Relaxed structures: Mo2S3Se

One point defect at a time was put into Mo2S3Se: Se vacancy; S-on-Se antisite; Mo vacancy (next to 3 S and 3 Se). The perfect cell has 24 atoms. Its lattice was held, and the atoms relaxed.

A neutral Se vacancy in Mo2S3Se (Pmn21), 24-atom cell, relaxed in PBE+D3(BJ) (GPAW):
23
Lattice="3.1788 0 5.4995 -3.1788 0 5.4995 0 -12.2796 0" pbc="T T T"
Mo -0.001 -6.121 1.831
S 0.007 -1.552 1.833
Se -0.023 -10.588 1.851
S -0.002 -7.679 3.668
S 0.005 -4.563 3.662
Mo 0.041 -0.018 3.692
S -1.589 -10.78 4.555
S 1.589 -10.75 4.587
Mo -1.589 -6.115 4.58
Mo 1.589 -6.121 4.58
Se -1.589 -1.744 4.592
S -1.589 -7.675 6.41
S 1.589 -7.677 6.411
S -1.589 -4.562 6.419
S 1.589 -4.559 6.412
Mo -1.589 -0.025 6.417
Mo 1.589 -0.018 6.374
Mo 0.001 -6.121 7.33
S -0.007 -1.552 7.333
Se 0.023 -10.588 7.351
S 0.002 -7.679 9.168
S -0.005 -4.563 9.161
Mo -0.041 -0.018 9.191

A neutral S-on-Se antisite in Mo2S3Se (Pmn21), 24-atom cell, relaxed in PBE+D3(BJ) (GPAW):
24
Lattice="3.1788 0 5.4995 -3.1788 0 5.4995 0 -12.2796 0" pbc="T T T"
Se -0.002 -10.579 1.832
Mo -0.001 -6.133 1.834
S 0 -1.562 1.834
S -0.001 -7.69 3.671
S 0.004 -4.574 3.664
Mo 0.012 -0.023 3.673
S -1.589 -10.769 4.582
S 1.589 -10.741 4.585
Mo -1.589 -6.127 4.582
Mo 1.589 -6.13 4.583
Se -1.589 -1.749 4.58
S 1.589 -1.589 4.58
S -1.589 -7.687 6.412
S 1.589 -7.688 6.413
S -1.589 -4.574 6.422
S 1.589 -4.571 6.418
Mo -1.589 -0.024 6.416
Mo 1.589 -0.026 6.401
Se 0.002 -10.579 7.331
Mo 0.001 -6.133 7.333
S 0 -1.562 7.334
S 0.001 -7.69 9.171
S -0.004 -4.574 9.163
Mo -0.012 -0.023 9.172

A neutral Mo vacancy (next to 3 S and 3 Se) in Mo2S3Se (Pmn21), 24-atom cell, relaxed in PBE+D3(BJ) (GPAW):
23
Lattice="3.1788 0 5.4995 -3.1788 0 5.4995 0 -12.2796 0" pbc="T T T"
Se 0.204 -10.669 1.677
Mo 0 -6.143 1.851
S -0.089 -1.559 1.917
S 0.004 -7.698 3.686
S -0.005 -4.579 3.682
Mo -0.037 -0.022 3.651
S -1.589 -10.61 4.21
S 1.589 -10.768 4.547
Mo -1.589 -6.138 4.599
Mo 1.589 -6.135 4.601
Se 1.589 -1.725 4.605
Se -1.589 -1.522 4.957
Mo 1.589 -12.273 6.393
S -1.589 -7.691 6.426
S 1.589 -7.703 6.432
S -1.589 -4.585 6.439
S 1.589 -4.584 6.44
Se -0.204 -10.669 7.177
Mo 0 -6.143 7.35
S 0.089 -1.559 7.417
S -0.004 -7.698 9.185
S 0.005 -4.579 9.181
Mo 0.037 -0.022 9.151
